Relaxed structures: RuRhGa2

One point defect at a time was put into RuRhGa2: Rh vacancy; Ru vacancy; Ga-on-Ru antisite. The perfect cell has 32 atoms. Its lattice was held, and the atoms relaxed.

A neutral Rh vacancy in RuRhGa2 (Fm-3m), 32-atom cell, relaxed in PBEsol (VASP):
{"group": "Fm-3m", "cell": {"a": 11.953}, "sites": [["Ga", "32f", 0.1224, 0.1224, 0.1224], ["Ga", "32f", 0.1258, 0.1258, 0.3742], ["Rh", "4b", 0, 0, 0.5], ["Rh", "24d", 0, 0.25, 0.25], ["Ru", "8c", 0.25, 0.25, 0.25], ["Ru", "24e", 0, 0, 0.2505]]}

A neutral Ru vacancy in RuRhGa2 (Fm-3m), 32-atom cell, relaxed in PBEsol (VASP):
{"group": "Fm-3m", "cell": {"a": 11.953}, "sites": [["Ga", "32f", 0.1234, 0.1234, 0.3766], ["Ga", "32f", 0.1253, 0.1253, 0.1253], ["Rh", "8c", 0.25, 0.25, 0.25], ["Rh", "24e", 0, 0, 0.2511], ["Ru", "4a", 0, 0, 0], ["Ru", "24d", 0, 0.25, 0.25]]}

A neutral Ga-on-Ru antisite in RuRhGa2 (Fm-3m), 32-atom cell, relaxed in PBEsol (VASP):
{"group": "Fm-3m", "cell": {"a": 11.953}, "sites": [["Ga", "4b", 0, 0, 0.5], ["Ga", "32f", 0.1242, 0.1242, 0.1242], ["Ga", "32f", 0.1296, 0.1296, 0.3704], ["Rh", "8c", 0.25, 0.25, 0.25], ["Rh", "24e", 0, 0, 0.2565], ["Ru", "4a", 0, 0, 0], ["Ru", "24d", 0, 0.25, 0.25]]}
